Relaxed structures: HfTiNbN3

Films of HfTiNbN3 with (110) faces were cut to different thicknesses. Each has the bulk's composition, and bare surfaces. The in-plane lattice was held at the bulk's, and all atoms relaxed.

The (110) surface of HfTiNbN3 (I4mm), 4.4 Å film, relaxed in PBEsol (Quantum ESPRESSO):
12
Lattice="4.3764 0 0 -2.1882 6.5876 0 0 0 15.1872" pbc="T T F"
N 0 0.029 6.449
N 0 4.411 6.373
Hf 0 2.188 6.507
N 2.188 2.156 6.571
Nb 2.188 4.483 6.632
Ti 0 6.496 6.65
Ti 2.188 6.496 8.537
N 0 2.156 8.616
Nb 0 4.483 8.556
N 2.188 0.029 8.738
Hf 2.188 2.188 8.681
N 2.188 4.411 8.814

The (110) surface of HfTiNbN3 (I4mm), 6.6 Å film, relaxed in PBEsol (Quantum ESPRESSO):
18
Lattice="4.3764 0 0 -2.1882 6.5876 0 0 0 17.3744" pbc="T T F"
N 2.188 2.168 6.424
N 0 4.42 6.366
N 0 0.012 6.477
Hf 0 2.174 6.568
Nb 2.188 4.489 6.681
Ti 0 6.502 6.707
N 2.188 0.013 8.687
N 0 2.132 8.687
Hf 2.188 2.203 8.687
Nb 0 4.417 8.687
N 2.188 4.445 8.687
Ti 2.188 6.551 8.687
Nb 2.188 4.489 10.693
Ti 0 6.502 10.668
Hf 0 2.174 10.806
N 0 0.012 10.898
N 2.188 2.168 10.951
N 0 4.42 11.009

The (110) surface of HfTiNbN3 (I4mm), 8.7 Å film, relaxed in PBEsol (Quantum ESPRESSO):
24
Lattice="4.3764 0 0 -2.1882 6.5876 0 0 0 19.5617" pbc="T T F"
N 0 4.429 6.287
N 2.188 2.147 6.443
N 0 0.019 6.499
Hf 0 2.193 6.534
Nb 2.188 4.48 6.663
Ti 0 6.492 6.68
N 0 2.156 8.632
Nb 0 4.472 8.572
N 2.188 0.035 8.7
Hf 2.188 2.212 8.697
Ti 2.188 6.48 8.692
N 2.188 4.411 8.779
N 0 4.411 10.782
N 0 0.035 10.861
Hf 0 2.212 10.865
N 2.188 2.156 10.93
Ti 0 6.48 10.869
Nb 2.188 4.472 10.99
Nb 0 4.48 12.899
Ti 2.188 6.492 12.882
Hf 2.188 2.193 13.027
N 2.188 0.019 13.063
N 0 2.147 13.119
N 2.188 4.429 13.275
